Relaxed structures: MgCuP

Films of MgCuP with (110) faces were cut to different thicknesses. Each has the bulk's composition, and bare surfaces. The in-plane lattice was held at the bulk's, and all atoms relaxed.

The (110) surface of MgCuP (F-43m), 4.1 Å film, relaxed in HSE06 (VASP):
6
Lattice="5.8274 0 0 0 4.1206 0 0 0 15.0423" pbc="T T F"
P 4.448 0 6.494
Mg 3.01 2.06 6.515
Cu 5.653 2.06 6.873
Cu 2.739 0 8.17
Mg 0.096 0 8.528
P 1.535 2.06 8.548

The (110) surface of MgCuP (F-43m), 4.1 Å film, relaxed in PBEsol (GPAW):
6
Lattice="5.7766 0 0 0 4.0847 0 0 0 15.0423" pbc="T T F"
Mg 2.955 2.042 6.441
P 4.448 0 6.497
Cu 5.595 2.042 6.936
Cu 2.706 0 8.107
P 1.56 2.042 8.546
Mg 0.066 0 8.601

The (110) surface of MgCuP (F-43m), 4.1 Å film, relaxed in r2SCAN (VASP):
6
Lattice="5.7923 0 0 0 4.0958 0 0 0 15.0423" pbc="T T F"
P 4.442 0 6.509
Mg 2.981 2.048 6.472
Cu 5.61 2.048 6.913
Cu 2.714 0 8.13
P 1.546 2.048 8.534
Mg 0.085 0 8.571

The (110) surface of MgCuP (F-43m), 6.1 Å film, relaxed in HSE06 (VASP):
9
Lattice="5.8274 0 0 0 4.1206 0 0 0 17.0847" pbc="T T F"
P 4.436 0 6.379
Mg 3.015 2.06 6.555
Cu 5.606 2.06 6.804
Cu 3.041 0 8.542
Mg 5.795 0 8.542
P 1.47 2.06 8.542
Cu 5.606 2.06 10.281
Mg 3.015 2.06 10.53
P 4.436 0 10.705

The (110) surface of MgCuP (F-43m), 6.1 Å film, relaxed in PBEsol (GPAW):
9
Lattice="5.7766 0 0 0 4.0847 0 0 0 17.0847" pbc="T T F"
P 4.422 0 6.393
Mg 2.936 2.042 6.485
Cu 5.55 2.042 6.859
Cu 3.026 0 8.542
Mg 5.769 0 8.542
P 1.492 2.042 8.542
Cu 5.55 2.042 10.226
Mg 2.936 2.042 10.6
P 4.422 0 10.692

The (110) surface of MgCuP (F-43m), 6.1 Å film, relaxed in r2SCAN (VASP):
9
Lattice="5.7923 0 0 0 4.0958 0 0 0 17.0847" pbc="T T F"
P 4.423 0 6.401
Mg 2.973 2.048 6.523
Cu 5.564 2.048 6.847
Cu 3.023 0 8.542
Mg 5.782 0 8.542
P 1.476 2.048 8.542
Cu 5.564 2.048 10.237
Mg 2.973 2.048 10.561
P 4.423 0 10.684

The (110) surface of MgCuP (F-43m), 8.2 Å film, relaxed in HSE06 (VASP):
12
Lattice="5.8274 0 0 0 4.1206 0 0 0 19.127" pbc="T T F"
P 4.448 0 6.433
Mg 3.022 2.06 6.484
Cu 5.62 2.06 6.806
Cu 2.926 0 8.42
P 1.479 2.06 8.449
Mg 5.814 0 8.589
Mg 2.9 2.06 10.538
P 4.393 0 10.678
Cu 0.013 2.06 10.707
Cu 2.706 0 12.321
Mg 0.108 0 12.643
P 1.534 2.06 12.694

The (110) surface of MgCuP (F-43m), 8.2 Å film, relaxed in PBEsol (GPAW):
12
Lattice="5.7766 0 0 0 4.0847 0 0 0 19.127" pbc="T T F"
Mg 2.96 2.042 6.422
P 4.436 0 6.459
Cu 5.552 2.042 6.865
Cu 2.894 0 8.391
P 1.487 2.042 8.435
Mg 0.001 0 8.629
Mg 2.889 2.042 10.498
P 4.375 0 10.692
Cu 0.006 2.042 10.736
Cu 2.664 0 12.262
Mg 0.071 0 12.705
P 1.548 2.042 12.668

The (110) surface of MgCuP (F-43m), 8.2 Å film, relaxed in r2SCAN (VASP):
12
Lattice="5.7923 0 0 0 4.0958 0 0 0 19.127" pbc="T T F"
P 4.477 0 6.43
Mg 3.026 2.048 6.359
Cu 5.582 2.048 6.835
Cu 2.795 0 8.19
P 1.519 2.048 8.356
Mg 5.77 0 8.651
Mg 2.874 2.048 10.476
P 4.415 0 10.771
Cu 5.692 2.048 10.937
Cu 2.686 0 12.292
P 1.581 2.048 12.697
Mg 0.13 0 12.768

The (110) surface of MgCuP (F-43m), 10.2 Å film, relaxed in HSE06 (VASP):
15
Lattice="5.8274 0 0 0 4.1206 0 0 0 21.1693" pbc="T T F"
P 4.435 0 6.39
Mg 3.013 2.06 6.512
Cu 5.612 2.06 6.792
Cu 2.986 0 8.479
Mg 5.819 0 8.528
P 1.47 2.06 8.489
P 4.366 0 10.585
Mg 2.903 2.06 10.585
Cu 5.79 2.06 10.585
Mg 5.819 0 12.641
Cu 2.986 0 12.69
P 1.47 2.06 12.68
Cu 5.612 2.06 14.377
Mg 3.013 2.06 14.657
P 4.435 0 14.78

The (110) surface of MgCuP (F-43m), 10.2 Å film, relaxed in PBEsol (GPAW):
15
Lattice="5.7766 0 0 0 4.0847 0 0 0 21.1693" pbc="T T F"
P 4.415 0 6.428
Mg 2.94 2.042 6.474
Cu 5.545 2.042 6.864
Cu 2.965 0 8.495
P 1.474 2.042 8.504
Mg 0.008 0 8.564
P 4.327 0 10.585
Mg 2.881 2.042 10.585
Cu 5.752 2.042 10.585
Mg 0.008 0 12.605
Cu 2.965 0 12.674
P 1.474 2.042 12.666
Cu 5.545 2.042 14.305
P 4.415 0 14.741
Mg 2.94 2.042 14.695

The (110) surface of MgCuP (F-43m), 10.2 Å film, relaxed in r2SCAN (VASP):
15
Lattice="5.7923 0 0 0 4.0958 0 0 0 21.1693" pbc="T T F"
P 4.418 0 6.43
Mg 2.968 2.048 6.491
Cu 5.563 2.048 6.855
Cu 2.979 0 8.496
P 1.47 2.048 8.498
Mg 0.008 0 8.556
P 4.337 0 10.585
Mg 2.882 2.048 10.585
Cu 5.756 2.048 10.585
Mg 0.008 0 12.614
Cu 2.979 0 12.674
P 1.47 2.048 12.671
Cu 5.563 2.048 14.314
P 4.418 0 14.739
Mg 2.968 2.048 14.678
